Ga2Ge2O7 (C2/c)

The starting structure is that of Al2Si2O7 (C2/c), with Si replaced by Ge and Al replaced by Ga.

Method
Structure relaxed by PBE in the program VASP. Also run on that structure: the hybrid HSE06@PBE (GPAW) and SCAN (VASP). Relaxed separately: the machine-learned potential SevenNet-l3i5.

Computing times, on virtual CPUs of a shared server
Method | k-points | One run
PBE (VASP) | 4×4×2 | not given
SCAN (VASP) | 4×4×2 | not given
HSE06@PBE (GPAW) | 2×2×1 | 75 s on 4 CPUs
SevenNet-l3i5 | n/a | 2.3 s on 1 CPU
One run is the wall time to compute the 22-atom cell from scratch, at fixed geometry with those k-points, plus any analysis of its bands, orbitals and charges, which differs between methods.

Structure
Monoclinic, C2/c (No. 15), with a = 7.384 Å, b = 8.105 Å, c = 9.966 Å, β = 111.7°
O 8f (0.151, 0.678, 0.098), 8f (0.251, 0.335, 0.107), 4e (0, 0.428, 1/4), 8f (0.094, 0.022, 0.133)
Ga 8f (0.448, 0.323, 0.023)
Ge 8f (0.305, 0.002, 0.296)

Ga has 5 O at 1.84 to 2.02 Å; Ge has 4 O at 1.73 to 1.80 Å.

Properties
Property | Method and value
Band gap (eV) | PBE gives 2.49, HSE06@PBE gives 4.29, SCAN gives 2.97
Formation energy (eV/atom) | PBE gives −1.709, SevenNet-l3i5 gives −1.717
Volume per atom (Å³) | PBE gives 12.59, SevenNet-l3i5 gives 12.56
Bulk modulus (GPa) | SevenNet-l3i5 gives 91
Harmonic-mean electron mass (m_e) | PBE gives 0.289
Highest TO phonon at Γ (cm⁻¹) | PBE gives 867, SevenNet-l3i5 gives 867

In PBE the gap is direct; the valence edge is mainly O p; the conduction edge is mainly O s, Ga s and Ge s.

Stability
At 0 K, PBE finds no imaginary vibration at the zone centre.